LiEuSb (Pnma)

The starting structure is Materials Project mp-1095425.

VASP relaxed the atoms and the lattice in PBE+U, with PBE PAW potentials (Li_sv, Sb, Eu), a 520 eV cutoff, Gaussian smearing of 0.1 eV, U = 6 eV on Eu f and 4×6×3 k-points along the computed cell's own vectors. The spins are collinear and spin–orbit coupling is left out, so no moment has an orbital part. An atom's moment is the part within a sphere round it, so the atoms' moments needn't add up to the cell's. In a test, a search of spin orders like the one below ended with antiparallel spins for three in four known antiferromagnets, and with parallel ones for seven in eight ferromagnets.

Computing times, on virtual CPUs of a shared Intel Xeon server
Method | k-points | Work | Runs | Total CPU time
PBE+U (VASP) | 4×6×3 | 1 cell of 12 atoms, relaxed | 11 | 16 h
A total includes any relaxation, mostly from another method's geometry, and further runs for band edges, spin states, other properties or references, whose cells and meshes can differ.

The PBE+U formation energy is against the pure elements, each relaxed by the same method, and has no fitted corrections. In a test on known compounds, such values lay typically 0.05 eV per atom from measured enthalpies, and over 0.18 in one case of ten. It doesn't show whether the crystal is stable against other compounds.

Property | Method and value
Net spin moment of the 12-atom cell | PBE+U gives 28.00 μB
Formation energy | PBE+U gives −0.959 eV/atom
Volume | PBE+U gives 26.98 Å³ per atom

In PBE+U the state given has parallel spins, and a gap at the computed k-points. Its spins started with sizes of 7 μB on Eu. The crystal was first relaxed from a start with parallel spins, and two other patterns of signs were then tried at that geometry. The first state is the one given. The nearest other had antiparallel spins that cancel, and lay within 1 meV per atom of Eu of it, above or below. So small a difference leaves the true order open. The relaxation kept the symmetry of the atoms and their starting spins. Any distortions of under 0.02 Å were then averaged out.

The crystal is orthorhombic, Pnma (No. 62), with a = 7.976 Å, b = 4.810 Å, c = 8.440 Å. These and the sites are of the conventional cell, and the computed one has 12 atoms.

Element | Site | Position | Spin moment in PBE+U (μB)
Li | 4c | 0.1588, 1/4, 0.9245 | 0.00
Sb | 4c | 0.2234, 3/4, 0.0943 | −0.05
Eu | 4c | 0.0045, 1/4, 0.2928 | 6.74

The measured lattice constant b is 4.78 Å at 200 K (Schäfer et al., 2014), while PBE+U gives 4.810 Å. The measured lattice constant a is 7.915 Å at 200 K (Schäfer et al., 2014), while PBE+U gives 7.976 Å. The measured lattice constant c is 8.3673 Å at 200 K (Schäfer et al., 2014), while PBE+U gives 8.440 Å.